Relaxed structures: IrO2

A uniaxial stress strained IrO2 along [001]. Positive strain is tensile. The atoms and the rest of the lattice relaxed, so that the only stress is the imposed one.

IrO2 (P42/mnm), -1% uniaxial strain along [001], relaxed in PBE (VASP):
{"group": "P4_2/mnm", "cell": {"a": 4.556, "c": 3.159}, "sites": [["Ir", "2a", 0, 0, 0], ["O", "4f", 0.1925, 0.8075, 0.5]]}

IrO2 (P42/mnm), +1% uniaxial strain along [001], relaxed in PBE (VASP):
{"group": "P4_2/mnm", "cell": {"a": 4.525, "c": 3.222}, "sites": [["Ir", "2a", 0, 0, 0], ["O", "4f", 0.1905, 0.8095, 0.5]]}

IrO2 (P42/mnm), +2% uniaxial strain along [001], relaxed in PBE (VASP):
{"group": "P4_2/mnm", "cell": {"a": 4.511, "c": 3.254}, "sites": [["Ir", "2a", 0, 0, 0], ["O", "4f", 0.1896, 0.8104, 0.5]]}

IrO2 (P42/mnm), +2% uniaxial strain along [001], other dimensions held, relaxed in PBE (VASP):
{"group": "P4_2/mnm", "cell": {"a": 4.54, "c": 3.254}, "sites": [["Ir", "2a", 0, 0, 0], ["O", "4f", 0.1899, 0.8101, 0.5]]}
